Relaxed structures: GeC

In GeC, every Ge atom was replaced by Si or Sn. Each began in the structure of GeC, and the atoms and the lattice relaxed within its symmetry.

GeC (P63/mmc), unstable to distortion according to a learned potential, relaxed in rev-vdW-DF2 (VASP):
{"group": "P6_3/mmc", "cell": {"a": 3.233, "c": 7.174}, "sites": [["C", "2c", "1/3", "2/3", 0.25], ["Ge", "2b", 0, 0, 0.25]]}

GeC (P63/mmc), unstable to distortion according to a learned potential, relaxed in LDA (GPAW):
{"group": "P6_3/mmc", "cell": {"a": 3.214, "c": 6.988}, "sites": [["C", "2c", "1/3", "2/3", 0.25], ["Ge", "2b", 0, 0, 0.25]]}

SiC (P63/mmc), relaxed in rev-vdW-DF2 (VASP):
{"group": "P6_3/mmc", "cell": {"a": 3.097, "c": 7.0}, "sites": [["C", "2c", "1/3", "2/3", 0.25], ["Si", "2b", 0, 0, 0.25]]}

SiC (P63/mmc), relaxed in LDA (GPAW):
{"group": "P6_3/mmc", "cell": {"a": 3.076, "c": 6.889}, "sites": [["C", "2c", "1/3", "2/3", 0.25], ["Si", "2b", 0, 0, 0.25]]}

SnC (P63/mmc), unstable to distortion according to a learned potential, relaxed in rev-vdW-DF2 (VASP):
{"group": "P6_3/mmc", "cell": {"a": 3.593, "c": 7.404}, "sites": [["C", "2c", "1/3", "2/3", 0.25], ["Sn", "2b", 0, 0, 0.25]]}

SnC (P63/mmc), unstable to distortion according to a learned potential, relaxed in LDA (GPAW):
{"group": "P6_3/mmc", "cell": {"a": 3.535, "c": 7.228}, "sites": [["C", "2c", "1/3", "2/3", 0.25], ["Sn", "2b", 0, 0, 0.25]]}

SiC (P63/mmc), held on the lattice of GeC, relaxed in rev-vdW-DF2 (VASP):
{"group": "P6_3/mmc", "cell": {"a": 3.233, "c": 7.175}, "sites": [["C", "2c", "1/3", "2/3", 0.25], ["Si", "2b", 0, 0, 0.25]]}

SiC (P63/mmc), held on the lattice of GeC, relaxed in LDA (GPAW):
{"group": "P6_3/mmc", "cell": {"a": 3.214, "c": 6.988}, "sites": [["C", "2c", "1/3", "2/3", 0.25], ["Si", "2b", 0, 0, 0.25]]}
